Relaxed structures: TiVO4

Films of TiVO4 were cut with (100) or (110) faces. Each has the bulk's composition, and bare surfaces. Indices refer to the conventional cell of the ordered crystal (I41md). On the tetragonal axes of the simpler crystal in which Ti and V aren't told apart, (100) is of the type {110} and (110) is of the type {100}. The in-plane lattice was held at the bulk's, and all atoms relaxed.

The (100) surface of TiVO4 (I41md), 9.7 Å film, spin-polarized, relaxed in r2SCAN:
36
Lattice="6.4464 0 0 0 5.8491 0 0 0 22.032" pbc="T T F"
O 0 1.421 6.455
O 0 4.522 6.56
V 0 0.115 7.459
O 1.983 0.039 7.598
O 4.464 0.039 7.598
O 1.99 2.954 7.56
O 4.456 2.954 7.56
Ti 0 3.001 7.819
V 3.223 1.492 7.94
Ti 3.223 4.42 7.895
O 0 1.449 8.977
O 0 4.338 9.097
O 3.223 1.478 9.677
O 3.223 4.401 9.704
O 1.308 0.007 11.016
O 5.139 0.007 11.016
Ti 0 1.46 11.016
O 1.293 2.89 11.016
V 3.223 2.918 11.016
O 5.154 2.89 11.016
V 0 4.367 11.016
Ti 3.223 5.817 11.016
O 3.223 4.401 12.328
O 3.223 1.478 12.355
O 0 4.338 12.935
O 0 1.449 13.055
V 3.223 1.492 14.092
Ti 3.223 4.42 14.137
Ti 0 3.001 14.213
O 1.983 0.039 14.434
O 4.464 0.039 14.434
O 1.99 2.954 14.472
O 4.456 2.954 14.472
V 0 0.115 14.573
O 0 4.522 15.472
O 0 1.421 15.577

The (100) surface of TiVO4 (I41md), 9.7 Å film, spin-polarized, relaxed in PBEsol:
36
Lattice="6.4382 0 0 0 5.7989 0 0 0 22.032" pbc="T T F"
O 0 1.417 6.516
O 0 4.462 6.555
V 0 0.066 7.501
O 1.979 0.047 7.622
O 4.459 0.047 7.622
O 1.993 2.91 7.563
O 4.445 2.91 7.563
Ti 0 2.947 7.813
V 3.219 1.473 7.927
Ti 3.219 4.373 7.913
O 0 1.469 9.031
O 0 4.349 9.076
O 3.219 1.482 9.682
O 3.219 4.352 9.718
O 1.293 0.01 11.016
O 5.145 0.01 11.016
Ti 0 1.4 11.016
V 3.219 2.87 11.016
O 1.297 2.955 11.016
O 5.141 2.955 11.016
V 0 4.283 11.016
Ti 3.219 5.777 11.016
O 3.219 4.352 12.314
O 3.219 1.482 12.35
O 0 1.469 13.001
O 0 4.349 12.956
V 3.219 1.473 14.105
Ti 3.219 4.373 14.119
Ti 0 2.947 14.219
O 1.979 0.047 14.41
O 4.459 0.047 14.41
V 0 0.066 14.531
O 1.993 2.91 14.469
O 4.445 2.91 14.469
O 0 1.417 15.516
O 0 4.462 15.477

The (110) surface of TiVO4 (I41md), 11.4 Å film, spin-polarized, relaxed in r2SCAN:
30
Lattice="5.4158 0.018 0 -2.2736 4.9154 0 0 0 23.939" pbc="T T F"
O 2.003 2.127 6.465
O -1.741 4.695 6.465
V 0.908 1.185 7.405
Ti 2.366 3.747 7.535
O 4.524 0.666 8.184
O 0.64 3.071 8.164
O 1.854 0.592 8.718
O 3.424 3.056 8.784
V 3.447 1.264 9.693
Ti -0.298 3.637 9.739
O -0.326 1.999 10.545
O 1.214 4.449 10.525
O 2.405 2.013 11.075
O -1.496 4.459 11.071
Ti 0.744 1.168 11.97
V 2.328 3.655 11.97
O 4.673 0.53 12.868
O 0.807 3.031 12.864
O 1.949 0.55 13.394
O 3.518 2.981 13.414
Ti 3.422 1.268 14.2
V -0.313 3.658 14.246
O -0.248 1.93 15.221
O 1.322 4.396 15.155
O 2.513 1.878 15.775
O -1.309 4.382 15.755
Ti 2.396 3.728 16.404
V 0.69 1.323 16.534
O 4.991 0.407 17.474
O 1.081 2.714 17.474

The (110) surface of TiVO4 (I41md), 11.4 Å film, spin-polarized, relaxed in PBEsol:
30
Lattice="5.3974 -0.0001 0 -2.2822 4.8911 0 0 0 23.939" pbc="T T F"
O 1.999 2.117 6.464
O -1.758 4.666 6.473
V 0.895 1.187 7.426
Ti 2.366 3.699 7.52
O 4.533 0.646 8.225
O 0.629 3.045 8.171
O 1.88 0.597 8.735
O 3.412 3.003 8.786
V 3.447 1.225 9.695
Ti -0.316 3.617 9.724
O -0.339 1.977 10.553
O 1.21 4.419 10.55
O 2.399 2.005 11.067
O -1.517 4.417 11.071
Ti 0.725 1.139 11.97
V 2.294 3.602 11.97
O 4.644 0.492 12.868
O 0.803 3.022 12.872
O 1.935 0.529 13.386
O 3.493 2.965 13.389
Ti 3.412 1.243 14.215
V -0.347 3.642 14.244
O -0.254 1.956 15.204
O 1.279 4.362 15.153
O -1.331 4.381 15.714
O 2.494 1.858 15.768
Ti 2.352 3.708 16.419
V 0.697 1.313 16.513
O 4.972 0.38 17.466
O 1.074 2.707 17.475
